Relaxed structures: In3AsSb2

In In3AsSb2, every As atom was replaced by N or P. Each began in the structure of In3AsSb2, and the atoms and the lattice relaxed within its symmetry.

In3NSb2 (P3m1), relaxed in PBEsol (VASP):
{"group": "P3m1", "cell": {"a": 4.207, "c": 10.785}, "sites": [["In", "1a", 0, 0, 0.3847], ["In", "1b", "1/3", "2/3", 0.0061], ["In", "1c", "2/3", "1/3", 0.6235], ["N", "1a", 0, 0, 0.5828], ["Sb", "1b", "1/3", "2/3", 0.2634], ["Sb", "1c", "2/3", "1/3", 0.8895]]}

In3PSb2 (P3m1), held on the lattice of In3AsSb2, relaxed in PBEsol (VASP):
{"group": "P3m1", "cell": {"a": 4.512, "c": 11.054}, "sites": [["In", "1a", 0, 0, 0.3515], ["In", "1b", "1/3", "2/3", 0.0009], ["In", "1c", "2/3", "1/3", 0.6489], ["P", "1a", 0, 0, 0.5841], ["Sb", "1b", "1/3", "2/3", 0.2573], ["Sb", "1c", "2/3", "1/3", 0.9074]]}
